Relaxed structures: NbNiSi2

One point defect at a time was put into NbNiSi2: Si vacancy (8-fold site); Si vacancy (4-fold site); Si-on-Nb antisite. The perfect cell has 32 atoms. Its lattice was held, and the atoms relaxed.

A neutral Si vacancy (8-fold site) in NbNiSi2 (P4/nmm), 32-atom cell, spin-polarized, relaxed in PBEsol:
{"group": "I-4m2", "cell": {"a": 7.096, "c": 17.195}, "sites": [["Nb", "8i", 0, 0.242, 0.8672], ["Nb", "8i", 0, 0.249, 0.3659], ["Ni", "2a", 0, 0, 0], ["Ni", "2b", 0, 0, 0.5], ["Ni", "4f", 0, 0.5, 0.5009], ["Ni", "8g", 0.2481, 0.2481, 0.5], ["Si", "2c", 0, 0.5, 0.25], ["Si", "4e", 0, 0, 0.2503], ["Si", "8h", 0.2434, 0.2566, 0.75], ["Si", "8i", 0, 0.2526, 0.0846], ["Si", "8i", 0, 0.2533, 0.5876]]}

A neutral Si vacancy (8-fold site) in NbNiSi2 (P4/nmm), 32-atom cell, spin-polarized, relaxed in r2SCAN (doubtful):
{"group": "I-4m2", "cell": {"a": 7.116, "c": 17.356}, "sites": [["Nb", "8i", 0, 0.2506, 0.6153], ["Nb", "8i", 0, 0.2581, 0.1166], ["Ni", "2c", 0, 0.5, 0.25], ["Ni", "2d", 0, 0.5, 0.75], ["Ni", "4e", 0, 0, 0.2493], ["Ni", "8h", 0.2486, 0.2514, 0.75], ["Si", "2b", 0, 0, 0.5], ["Si", "4f", 0, 0.5, 0.5004], ["Si", "8g", 0.2449, 0.2449, 0], ["Si", "8i", 0, 0.2467, 0.8363], ["Si", "8i", 0, 0.2481, 0.3335]]}

A neutral Si vacancy (4-fold site) in NbNiSi2 (P4/nmm), 32-atom cell, spin-polarized, relaxed in PBEsol:
{"group": "I4mm", "cell": {"a": 7.096, "c": 17.195}, "sites": [["Nb", "2a", 0, 0, 0.1356], ["Nb", "2a", 0, 0, 0.6345], ["Nb", "4b", 0, 0.5, 0.1335], ["Nb", "8c", 0.2478, 0.2478, 0.8669], ["Ni", "8d", 0, 0.2415, 0.4965], ["Ni", "8d", 0, 0.2507, 0.0003], ["Si", "2a", 0, 0, 0.9134], ["Si", "4b", 0, 0.5, 0.4167], ["Si", "8c", 0.2485, 0.2485, 0.5836], ["Si", "8d", 0, 0.2484, 0.2519], ["Si", "8d", 0, 0.2507, 0.7511]]}

A neutral Si vacancy (4-fold site) in NbNiSi2 (P4/nmm), 32-atom cell, spin-polarized, relaxed in r2SCAN (doubtful):
{"group": "I4mm", "cell": {"a": 7.116, "c": 17.356}, "sites": [["Nb", "2a", 0, 0, 0.1364], ["Nb", "2a", 0, 0, 0.6346], ["Nb", "4b", 0, 0.5, 0.1341], ["Nb", "8c", 0.2463, 0.2463, 0.8662], ["Ni", "8d", 0, 0.2415, 0.4964], ["Ni", "8d", 0, 0.2506, 0.0005], ["Si", "2a", 0, 0, 0.915], ["Si", "4b", 0, 0.5, 0.418], ["Si", "8c", 0.2485, 0.2485, 0.5824], ["Si", "8d", 0, 0.2483, 0.2521], ["Si", "8d", 0, 0.2506, 0.7509]]}

A neutral Si-on-Nb antisite in NbNiSi2 (P4/nmm), 32-atom cell, spin-polarized, relaxed in PBEsol:
{"group": "I4mm", "cell": {"a": 7.096, "c": 17.195}, "sites": [["Nb", "2a", 0, 0, 0.6368], ["Nb", "4b", 0, 0.5, 0.1367], ["Nb", "8c", 0.2478, 0.2478, 0.365], ["Ni", "8d", 0, 0.2491, 0.003], ["Ni", "8d", 0, 0.252, 0.5012], ["Si", "2a", 0, 0, 0.1027], ["Si", "2a", 0, 0, 0.4178], ["Si", "2a", 0, 0, 0.9141], ["Si", "4b", 0, 0.5, 0.4149], ["Si", "8c", 0.2455, 0.2455, 0.5874], ["Si", "8d", 0, 0.2495, 0.7519], ["Si", "8d", 0, 0.2507, 0.2477]]}

A neutral Si-on-Nb antisite in NbNiSi2 (P4/nmm), 32-atom cell, spin-polarized, relaxed in r2SCAN (doubtful):
{"group": "I4mm", "cell": {"a": 7.116, "c": 17.356}, "sites": [["Nb", "2a", 0, 0, 0.637], ["Nb", "4b", 0, 0.5, 0.1378], ["Nb", "8c", 0.2482, 0.2482, 0.3652], ["Ni", "8d", 0, 0.25, 0.0025], ["Ni", "8d", 0, 0.2516, 0.5015], ["Si", "2a", 0, 0, 0.096], ["Si", "2a", 0, 0, 0.4185], ["Si", "2a", 0, 0, 0.915], ["Si", "4b", 0, 0.5, 0.4156], ["Si", "8c", 0.2463, 0.2463, 0.587], ["Si", "8d", 0, 0.2496, 0.2483], ["Si", "8d", 0, 0.2498, 0.7522]]}
